Crystal record: CaGa2B2O7 (R32)

This crystal was modelled from SrGa2B2O7 (R32) by replacing Sr by Ca.

Structure relaxed by HSE06 in our DFT code. Also run on that structure: MS-PBEl (VASP). Relaxed separately: r2SCAN (our DFT code) and the machine-learned potential SevenNet-l3i5.

Computing times, on virtual CPUs of a shared AMD EPYC server
Method | k-points | One run
HSE06 (our DFT code) | 6×6×6 | 66 s on 4 CPUs
r2SCAN (our DFT code) | 6×6×6 | 45 s on 1 CPU
MS-PBEl (VASP) | 6×6×6 | not given
DD-RSH-CAM (our DFT code) | 3×3×3 | 93 s on 1 CPU
HSE06+BSE (VASP) | 5×5×5 | not given
SevenNet-l3i5 | n/a | under 1 s on 1 CPU
One run is the wall time to compute the 12-atom cell from scratch, at fixed geometry with those k-points, plus any analysis of its bands, orbitals and charges, which differs between methods. One run of DD-RSH-CAM (our DFT code) leaves out the run for its permittivity. The time of a method with +BSE in its name includes its semilocal bands and screening, but not the run whose gap it borrows.

MS-PBEl is a meta-GGA “made simple”, meant for molecules on metals. MS-PBEl typically makes a semiconductor's gap 0.7 eV too narrow.

Trigonal, R32 (No. 155, hexagonal axes), with a = 4.855 Å, c = 24.364 Å
B 6c (0, 0, 0.2686)
O 3b (0, 0, 1/2), 18f (0.6453, 0.0412, 0.0626)
Ga 6c (0, 0, 0.4284)
Ca 3a (0, 0, 0)

Ca has 6 O at 2.38 Å; Ga has 4 O at 1.74 to 1.86 Å; B has 3 O at 1.37 Å.

Property | Method and value
Band gap (eV) | HSE06 gives 5.76, r2SCAN gives 4.57, MS-PBEl gives 4.48
Formation energy (eV/atom) | HSE06 gives −2.450, r2SCAN gives −2.535, SevenNet-l3i5 gives −2.350
Volume per atom (Å³) | HSE06 gives 13.81, r2SCAN gives 13.74, SevenNet-l3i5 gives 14.18
Harmonic-mean electron mass (m_e) | r2SCAN gives 0.555
Highest TO phonon at Γ (cm⁻¹) | SevenNet-l3i5 gives 1208

In HSE06 the gap is nearly direct. The hybrid DD-RSH-CAM in our DFT code disagrees on the band gap, giving 8.48 eV. r2SCAN+D4 in our DFT code has no result, as its dispersion term jumps near this geometry. Excitons were added by the Bethe-Salpeter equation (HSE06+BSE, in VASP), on PBEsol bands moved rigidly to the gap of HSE06. In tests, such excitons' binding energies lay up to 35% above those of published calculations. The ions are held still. In a polar crystal their screening weakens the real binding, at times severalfold if it is well under 1 eV. The equation's k-mesh and limited bands can put its refractive index 5% off, or 10% near the absorption edge. HSE06's gap is often 1 to 3 eV too narrow in a wide-gap crystal, and about 1 eV in a thin film, which puts the excitons too low by as much, and an index up to 15% too high. In HSE06+BSE, the lowest direct exciton's binding energy is 1.36 eV, the lowest bright exciton's energy is 4.43 eV and the mean refractive index at 589 nm is 1.70. The binding energy counts from the smallest direct gap, and that exciton is bright.

At 0 K, PBEsol in our DFT code finds it unstable, with imaginary vibration at the zone centre (down to 68i cm⁻¹).